Relaxed structures: La3P2S

In La3P2S, every S atom was replaced by O, Se or Te. Each began in the structure of La3P2S, and the atoms and the lattice relaxed within its symmetry.

La3P2S (Immm), relaxed in PBEsol (our DFT code):
{"group": "Immm", "cell": {"a": 4.192, "b": 5.92, "c": 12.563}, "sites": [["La", "2a", 0, 0, 0], ["La", "4i", 0, 0, 0.3313], ["P", "4j", 0, 0.5, 0.3335], ["S", "2d", 0, 0.5, 0]]}

La3P2S (Immm), relaxed in AM05 (VASP):
{"group": "Immm", "cell": {"a": 4.194, "b": 5.922, "c": 12.572}, "sites": [["La", "2a", 0, 0, 0], ["La", "4i", 0, 0, 0.331], ["P", "4j", 0, 0.5, 0.3336], ["S", "2d", 0, 0.5, 0]]}

La3P2S (Immm), relaxed in OFR2 (VASP):
{"group": "Immm", "cell": {"a": 4.205, "b": 5.938, "c": 12.605}, "sites": [["La", "2a", 0, 0, 0], ["La", "4i", 0, 0, 0.3305], ["P", "4j", 0, 0.5, 0.3338], ["S", "2d", 0, 0.5, 0]]}

La3P2S (Immm), relaxed in HSE06 (our DFT code):
{"group": "Immm", "cell": {"a": 4.234, "b": 5.975, "c": 12.695}, "sites": [["La", "2a", 0, 0, 0], ["La", "4i", 0, 0, 0.33], ["P", "4j", 0, 0.5, 0.3337], ["S", "2d", 0, 0.5, 0]]}

La3P2S (Immm), relaxed in WC (SIESTA):
{"group": "Immm", "cell": {"a": 4.207, "b": 5.942, "c": 12.61}, "sites": [["La", "2a", 0, 0, 0], ["La", "4i", 0, 0, 0.3311], ["P", "4j", 0, 0.5, 0.3336], ["S", "2d", 0, 0.5, 0]]}

La3P2O (Immm), unstable to distortion according to a learned potential, relaxed in PBEsol (our DFT code):
{"group": "Immm", "cell": {"a": 4.001, "b": 5.785, "c": 12.006}, "sites": [["La", "2a", 0, 0, 0], ["La", "4i", 0, 0, 0.35], ["O", "2d", 0, 0.5, 0], ["P", "4j", 0, 0.5, 0.3268]]}

La3P2O (Immm), unstable to distortion according to a learned potential, relaxed in HSE06 (our DFT code):
{"group": "Immm", "cell": {"a": 4.039, "b": 5.85, "c": 12.123}, "sites": [["La", "2a", 0, 0, 0], ["La", "4i", 0, 0, 0.3482], ["O", "2d", 0, 0.5, 0], ["P", "4j", 0, 0.5, 0.3278]]}

La3P2Se (Immm), relaxed in PBEsol (our DFT code):
{"group": "Immm", "cell": {"a": 4.229, "b": 5.989, "c": 12.737}, "sites": [["La", "2a", 0, 0, 0], ["La", "4i", 0, 0, 0.3259], ["P", "4j", 0, 0.5, 0.3349], ["Se", "2d", 0, 0.5, 0]]}

La3P2Se (Immm), relaxed in HSE06 (our DFT code):
{"group": "Immm", "cell": {"a": 4.271, "b": 6.045, "c": 12.873}, "sites": [["La", "2a", 0, 0, 0], ["La", "4i", 0, 0, 0.3249], ["P", "4j", 0, 0.5, 0.3349], ["Se", "2d", 0, 0.5, 0]]}

La3P2Te (Immm), relaxed in PBEsol (our DFT code):
{"group": "Immm", "cell": {"a": 4.28, "b": 6.149, "c": 13.043}, "sites": [["La", "2a", 0, 0, 0], ["La", "4i", 0, 0, 0.3168], ["P", "4j", 0, 0.5, 0.3369], ["Te", "2d", 0, 0.5, 0]]}

La3P2Te (Immm), relaxed in AM05 (VASP):
{"group": "Immm", "cell": {"a": 4.282, "b": 6.153, "c": 13.051}, "sites": [["La", "2a", 0, 0, 0], ["La", "4i", 0, 0, 0.3166], ["P", "4j", 0, 0.5, 0.3369], ["Te", "2d", 0, 0.5, 0]]}

La3P2Te (Immm), relaxed in OFR2 (VASP):
{"group": "Immm", "cell": {"a": 4.294, "b": 6.17, "c": 13.08}, "sites": [["La", "2a", 0, 0, 0], ["La", "4i", 0, 0, 0.3166], ["P", "4j", 0, 0.5, 0.3368], ["Te", "2d", 0, 0.5, 0]]}

La3P2Te (Immm), relaxed in HSE06 (our DFT code):
{"group": "Immm", "cell": {"a": 4.324, "b": 6.21, "c": 13.182}, "sites": [["La", "2a", 0, 0, 0], ["La", "4i", 0, 0, 0.3161], ["P", "4j", 0, 0.5, 0.3366], ["Te", "2d", 0, 0.5, 0]]}

La3P2Te (Immm), relaxed in WC (SIESTA):
{"group": "Immm", "cell": {"a": 4.296, "b": 6.173, "c": 13.103}, "sites": [["La", "2a", 0, 0, 0], ["La", "4i", 0, 0, 0.3164], ["P", "4j", 0, 0.5, 0.3369], ["Te", "2d", 0, 0.5, 0]]}

La3P2Se (Immm), held on the lattice of La3P2S, relaxed in r2SCAN (our DFT code):
{"group": "Immm", "cell": {"a": 4.252, "b": 6.006, "c": 12.751}, "sites": [["La", "2a", 0, 0, 0], ["La", "4i", 0, 0, 0.3255], ["P", "4j", 0, 0.5, 0.335], ["Se", "2d", 0, 0.5, 0]]}

La3P2Se (Immm), held on the lattice of La3P2S, relaxed in PBEsol (our DFT code):
{"group": "Immm", "cell": {"a": 4.192, "b": 5.92, "c": 12.563}, "sites": [["La", "2a", 0, 0, 0], ["La", "4i", 0, 0, 0.3264], ["P", "4j", 0, 0.5, 0.335], ["Se", "2d", 0, 0.5, 0]]}

La3P2Se (Immm), held on the lattice of La3P2S, relaxed in HSE06 (our DFT code):
{"group": "Immm", "cell": {"a": 4.234, "b": 5.975, "c": 12.695}, "sites": [["La", "2a", 0, 0, 0], ["La", "4i", 0, 0, 0.3255], ["P", "4j", 0, 0.5, 0.335], ["Se", "2d", 0, 0.5, 0]]}
